Monoclinic ZrHf3Si3Ge from first principles

This crystal was derived from ZrTi3Si3Ge (Pm; itself made from TiSi by substitution) by replacing Ti by Hf.

r2SCAN: meta-GGA DFT (VASP), gave the structure
PET-OMat-S: machine-learned potential, relaxed for itself
SG4: plane-wave DFT (VASP), relaxed for itself

Computing times, on virtual CPUs of a shared AMD EPYC server
Method | k-points | One run
r2SCAN (VASP) | 8×10×6 | 3.1 min on 8 CPUs
SG4 (VASP) | 8×10×6 | 2.6 min on 4 CPUs
revTPSS (VASP) | 8×10×6 | 11 min on 4 CPUs
HSE06 (VASP) | 6×8×6 | 75 min on 16 CPUs
HSEsol (VASP) | 6×8×6 | 68 min on 16 CPUs
PET-OMat-S | n/a | under 1 s on 1 CPU
One run is the wall time to compute the 8-atom cell from scratch, at fixed geometry with those k-points, plus any analysis of its bands, orbitals and charges, which differs between methods. HSE06 (VASP) takes its exact exchange from every second k-point along each axis. HSEsol (VASP) takes its exact exchange from every second k-point along each axis.

SG4 is a GGA for solids, built on the semiclassical atom's expansion to fourth order. The density of states is a broadened average over interpolated bands, and can be 20% or more from the value at the Fermi level itself.

Property | r2SCAN | PET-OMat-S | SG4
Formation energy (eV/atom) | −0.836 | −0.793 | −0.945
Volume per atom (Å³) | 17.30 | 17.59 | 17.04
Bulk modulus (GPa) | n/a | 141 | n/a
Density of states at E_F (states/eV per atom) | 0.26 | n/a | 0.27

It has no band gap in r2SCAN, and the states at the Fermi level are mainly Hf d and Zr d. It has none in HSE06 or HSEsol either.

At 0 K, PET-OMat-S finds no imaginary vibration in a supercell of 32 atoms.

data_ZrHf3Si3Ge
_symmetry_space_group_name_H-M 'Pm'
_symmetry_Int_Tables_number 6
_cell_length_a 5.279
_cell_length_b 3.752
_cell_length_c 7.468
_cell_angle_alpha 90
_cell_angle_beta 110.69
_cell_angle_gamma 90
loop_
_atom_site_label
_atom_site_fract_x
_atom_site_fract_y
_atom_site_fract_z
Si1 0.3541 0 0.7879
Si2 0.032 0.5 0.2099
Si3 0.0407 0.5 0.7089
Hf1 0.9138 0 0.43
Hf2 0.4916 0.5 0.5778
Hf3 0.4896 0.5 0.0675
Ge1 0.3669 0 0.2923
Zr1 0.9054 0 0.9256